Relaxed structures: SnSi3

Shear strain was applied to SnSi3 between [010] and [100]. The strain is the decrease of the right angle between them, in hundredths of a radian. Indices refer to the conventional cell of the ordered crystal (Pmn21). Only the atoms relaxed in the strained cells.

SnSi3 (Pmn21), +1.8% shear strain between [010] and [100], relaxed in r2SCAN (VASP):
{"group": "P2_1", "cell": {"a": 4.037, "b": 5.713, "c": 8.097, "beta": 91.03}, "sites": [["Si", "2a", 0.2494, 0.2729, 0.8929], ["Si", "2a", 0.2505, 0.2251, 0.3576], ["Si", "2a", 0.2506, 0.0022, 0.1141], ["Sn", "2a", 0.2494, 0.9998, 0.6351]]}

SnSi3 (Pmn21), +1.8% shear strain between [010] and [100], relaxed in PBEsol (VASP):
{"group": "P2_1", "cell": {"a": 4.03, "b": 5.701, "c": 8.078, "beta": 91.03}, "sites": [["Si", "2a", 0.2493, 0.2732, 0.8931], ["Si", "2a", 0.2503, 0.225, 0.3579], ["Si", "2a", 0.2507, 0.0017, 0.1141], ["Sn", "2a", 0.2497, 0.0001, 0.6356]]}

SnSi3 (Pmn21), +3.6% shear strain between [010] and [100], relaxed in r2SCAN (VASP):
{"group": "P2_1", "cell": {"a": 4.038, "b": 5.713, "c": 8.098, "beta": 92.06}, "sites": [["Si", "2a", 0.2487, 0.2729, 0.8929], ["Si", "2a", 0.251, 0.2251, 0.3575], ["Si", "2a", 0.2513, 0.0022, 0.1141], ["Sn", "2a", 0.2489, 0.9998, 0.6351]]}

SnSi3 (Pmn21), +3.6% shear strain between [010] and [100], relaxed in PBEsol (VASP):
{"group": "P2_1", "cell": {"a": 4.03, "b": 5.701, "c": 8.079, "beta": 92.06}, "sites": [["Si", "2a", 0.2483, 0.2732, 0.8932], ["Si", "2a", 0.2503, 0.2249, 0.3578], ["Si", "2a", 0.2518, 0.0017, 0.1141], ["Sn", "2a", 0.2496, 0.0002, 0.6356]]}

SnSi3 (Pmn21), +5.4% shear strain between [010] and [100], relaxed in r2SCAN (VASP):
{"group": "P2_1", "cell": {"a": 4.039, "b": 5.713, "c": 8.099, "beta": 93.09}, "sites": [["Si", "2a", 0.2481, 0.2729, 0.8929], ["Si", "2a", 0.2515, 0.2251, 0.3575], ["Si", "2a", 0.252, 0.0022, 0.1141], ["Sn", "2a", 0.2483, 0.9999, 0.6351]]}

SnSi3 (Pmn21), +5.4% shear strain between [010] and [100], relaxed in PBEsol (VASP):
{"group": "P2_1", "cell": {"a": 4.031, "b": 5.701, "c": 8.08, "beta": 93.09}, "sites": [["Si", "2a", 0.2474, 0.2733, 0.8932], ["Si", "2a", 0.2506, 0.2249, 0.3578], ["Si", "2a", 0.2527, 0.0016, 0.1141], ["Sn", "2a", 0.2492, 0.0002, 0.6356]]}
